Relaxed structures: HfNi3

In HfNi3, every Ni atom was replaced by Fe, Co, Pd or Au. Each began in the structure of HfNi3, and the atoms and the lattice relaxed within its symmetry.

HfFe3 (R-3m), spin-polarized, unstable to distortion according to a learned potential, relaxed in PBEsol:
{"group": "R-3m", "cell": {"a": 5.47, "c": 18.386}, "sites": [["Fe", "9e", 0, 0.5, 0], ["Fe", "18h", 0.0442, 0.5221, 0.2251], ["Hf", "3a", 0, 0, 0], ["Hf", "6c", 0, 0, 0.2158]]}

HfFe3 (R-3m), spin-polarized, unstable to distortion according to a learned potential, relaxed in r2SCAN+rVV10:
{"group": "R-3m", "cell": {"a": 5.482, "c": 19.189}, "sites": [["Fe", "9e", 0, 0.5, 0], ["Fe", "18h", 0.0428, 0.5214, 0.2243], ["Hf", "3a", 0, 0, 0], ["Hf", "6c", 0, 0, 0.2193]]}

HfCo3 (R-3m), spin-polarized, relaxed in PBEsol:
{"group": "R-3m", "cell": {"a": 5.229, "c": 18.891}, "sites": [["Co", "9e", 0, 0.5, 0], ["Co", "18h", 0.0256, 0.5128, 0.2234], ["Hf", "3a", 0, 0, 0], ["Hf", "6c", 0, 0, 0.2196]]}

HfCo3 (R-3m), spin-polarized, relaxed in r2SCAN+rVV10:
{"group": "R-3m", "cell": {"a": 5.252, "c": 19.109}, "sites": [["Co", "9e", 0, 0.5, 0], ["Co", "18h", 0.0276, 0.5138, 0.2248], ["Hf", "3a", 0, 0, 0], ["Hf", "6c", 0, 0, 0.215]]}

HfPd3 (R-3m), relaxed in r2SCAN+rVV10:
{"group": "R-3m", "cell": {"a": 5.596, "c": 20.711}, "sites": [["Hf", "3a", 0, 0, 0], ["Hf", "6c", 0, 0, 0.2195], ["Pd", "9e", 0, 0.5, 0], ["Pd", "18h", 0.0048, 0.5024, 0.2226]]}

HfAu3 (R-3m), relaxed in PBEsol:
{"group": "R-3m", "cell": {"a": 5.982, "c": 20.792}, "sites": [["Au", "9e", 0, 0.5, 0], ["Au", "18h", 0.0017, 0.5008, 0.2239], ["Hf", "3a", 0, 0, 0], ["Hf", "6c", 0, 0, 0.2166]]}

HfAu3 (R-3m), relaxed in r2SCAN+rVV10:
{"group": "R-3m", "cell": {"a": 6.009, "c": 20.799}, "sites": [["Au", "9e", 0, 0.5, 0], ["Au", "18h", 0.0014, 0.5007, 0.2239], ["Hf", "3a", 0, 0, 0], ["Hf", "6c", 0, 0, 0.2163]]}

HfPd3 (R-3m), held on the lattice of HfNi3, relaxed in r2SCAN:
{"group": "R-3m", "cell": {"a": 5.233, "c": 19.09}, "sites": [["Hf", "3a", 0, 0, 0], ["Hf", "6c", 0, 0, 0.2209], ["Pd", "9e", 0, 0.5, 0], ["Pd", "18h", 0.0042, 0.5021, 0.2225]]}

HfPd3 (R-3m), held on the lattice of HfNi3, relaxed in PBEsol:
{"group": "R-3m", "cell": {"a": 5.212, "c": 19.03}, "sites": [["Hf", "3a", 0, 0, 0], ["Hf", "6c", 0, 0, 0.2209], ["Pd", "9e", 0, 0.5, 0], ["Pd", "18h", 0.0043, 0.5022, 0.2224]]}

HfPd3 (R-3m), held on the lattice of HfNi3, relaxed in r2SCAN+rVV10:
{"group": "R-3m", "cell": {"a": 5.214, "c": 19.026}, "sites": [["Hf", "3a", 0, 0, 0], ["Hf", "6c", 0, 0, 0.2209], ["Pd", "9e", 0, 0.5, 0], ["Pd", "18h", 0.0042, 0.5021, 0.2224]]}
